Relaxed structures: Hf4C2AsSe

In Hf4C2AsSe, every Hf atom was replaced by Ti, Zr or Sn. Each began in the structure of Hf4C2AsSe, and the atoms and the lattice relaxed within its symmetry.

Hf4C2AsSe (P-6m2), relaxed in PBEsol (VASP):
{"group": "P-6m2", "cell": {"a": 3.388, "c": 12.407}, "sites": [["As", "1a", 0, 0, 0], ["C", "2i", "2/3", "1/3", 0.2501], ["Hf", "2g", 0, 0, 0.3458], ["Hf", "2h", "1/3", "2/3", 0.1522], ["Se", "1d", "1/3", "2/3", 0.5]]}

Ti4C2AsSe (P-6m2), relaxed in PBEsol (VASP):
{"group": "P-6m2", "cell": {"a": 3.197, "c": 11.749}, "sites": [["As", "1a", 0, 0, 0], ["C", "2i", "2/3", "1/3", 0.2514], ["Se", "1d", "1/3", "2/3", 0.5], ["Ti", "2g", 0, 0, 0.3455], ["Ti", "2h", "1/3", "2/3", 0.1568]]}

Zr4C2AsSe (P-6m2), relaxed in PBEsol (VASP):
{"group": "P-6m2", "cell": {"a": 3.431, "c": 12.578}, "sites": [["As", "1a", 0, 0, 0], ["C", "2i", "2/3", "1/3", 0.2502], ["Se", "1d", "1/3", "2/3", 0.5], ["Zr", "2g", 0, 0, 0.347], ["Zr", "2h", "1/3", "2/3", 0.1516]]}

Sn4C2AsSe (P-6m2), relaxed in PBEsol (VASP):
{"group": "P-6m2", "cell": {"a": 3.637, "c": 12.891}, "sites": [["As", "1a", 0, 0, 0], ["C", "2i", "2/3", "1/3", 0.2527], ["Se", "1d", "1/3", "2/3", 0.5], ["Sn", "2g", 0, 0, 0.3454], ["Sn", "2h", "1/3", "2/3", 0.145]]}

Ti4C2AsSe (P-6m2), held on the lattice of Hf4C2AsSe, relaxed in r2SCAN (VASP):
{"group": "P-6m2", "cell": {"a": 3.427, "c": 12.391}, "sites": [["As", "1a", 0, 0, 0], ["C", "2i", "2/3", "1/3", 0.2506], ["Se", "1d", "1/3", "2/3", 0.5], ["Ti", "2g", 0, 0, 0.3405], ["Ti", "2h", "1/3", "2/3", 0.1568]]}

Ti4C2AsSe (P-6m2), held on the lattice of Hf4C2AsSe, relaxed in PBEsol (VASP):
{"group": "P-6m2", "cell": {"a": 3.387, "c": 12.409}, "sites": [["As", "1a", 0, 0, 0], ["C", "2i", "2/3", "1/3", 0.2523], ["Se", "1d", "1/3", "2/3", 0.5], ["Ti", "2g", 0, 0, 0.3421], ["Ti", "2h", "1/3", "2/3", 0.1611]]}
